Orthorhombic Ba5OSe4 from first principles

Ba5OSe4 was built from Ba5SSe4 (Immm) by replacing S by O.

How was it computed?
We optimised the atoms and lattice with plane-wave r2SCAN in our DFT code, keeping the symmetry. We then ran the hybrid HSE06 (our DFT code) on the result. For comparison we relaxed it with PBEsol (our DFT code).

Computing times, on virtual CPUs of a shared AMD EPYC server
Method | k-points | One run
r2SCAN (our DFT code) | 6×6×6 | 4.1 min on 1 CPU
PBEsol (our DFT code) | 6×6×6 | 1.8 min on 1 CPU
SCAN+rVV10 (VASP) | 6×6×6 | not given
r2SCAN+D3(BJ) (our DFT code) | 6×6×6 | 69 s on 1 CPU
HSE06 (our DFT code) | 3×3×3 | 65 s on 2 CPUs
One run is the wall time to compute the 10-atom cell from scratch, at fixed geometry with those k-points, plus any analysis of its bands, orbitals and charges, which differs between methods.

A machine-learned potential finds that this structure, once disturbed, distorts and gains at least 28 meV per atom.

Where are the atoms?
The crystal is orthorhombic (Immm). Its primitive cell in extended XYZ format, in Å:
10
Lattice="0 0 -4.4794 6.5313 0 0 -3.2656 -11.4439 2.2397" pbc="T T T"
O 3.266 0 0
Se 3.266 -9.186 0
Se 0 -2.257 -2.24
Se 3.266 -4.395 0
Se 0 -7.049 -2.24
Ba 0 0 0
Ba 3.266 -6.797 -2.24
Ba 0 -4.647 0
Ba 3.266 -1.891 -2.24
Ba 0 -9.553 0

What does the calculation predict?
Property | Method and value
Band gap (eV) | r2SCAN gives 2.18, HSE06 gives 2.67, PBEsol gives 1.65
Formation energy (eV/atom) | r2SCAN gives −2.355, PBEsol gives −2.078
Volume per atom (Å³) | r2SCAN gives 33.48, PBEsol gives 32.05
Harmonic-mean electron mass (m_e) | r2SCAN gives 0.568, PBEsol gives 0.547
Harmonic-mean hole mass (m_e) | r2SCAN gives 0.60, PBEsol gives 0.51
Long-wavelength refractive index | r2SCAN gives 2.17, PBEsol gives 2.34

In r2SCAN the gap is indirect; the valence edge is mainly Se p; the conduction edge is mainly Ba d.

What is known of its stability?
At 0 K, r2SCAN finds it unstable, with imaginary vibration at the zone centre (down to 121i cm⁻¹).